Relaxed structures: Sc2MnMoO6

In Sc2MnMoO6, a fraction x of the Sc atoms was replaced by In. Every composition used one cell of 10 atoms with 2 of these sites, and the atoms and the lattice relaxed.

ScInMnMoO6 (R3), spin-polarized, relaxed in PBEsol (VASP):
{"group": "R3", "cell": {"a": 5.362, "c": 14.027}, "sites": [["In", "3a", 0, 0, 0.2215], ["Mn", "3a", 0, 0, 0.0054], ["Mo", "3a", 0, 0, 0.5104], ["O", "9b", 0.0155, 0.7194, 0.61], ["O", "9b", 0.0156, 0.3171, 0.111], ["Sc", "3a", 0, 0, 0.7208]]}

In2MnMoO6 (R3), spin-polarized, relaxed in PBEsol (VASP):
{"group": "R3", "cell": {"a": 5.417, "c": 14.106}, "sites": [["In", "3a", 0, 0, 0.2231], ["In", "3a", 0, 0, 0.7258], ["Mn", "3a", 0, 0, 0.0042], ["Mo", "3a", 0, 0, 0.5114], ["O", "9b", 0.0146, 0.3797, 0.7775], ["O", "9b", 0.0198, 0.7189, 0.608]]}
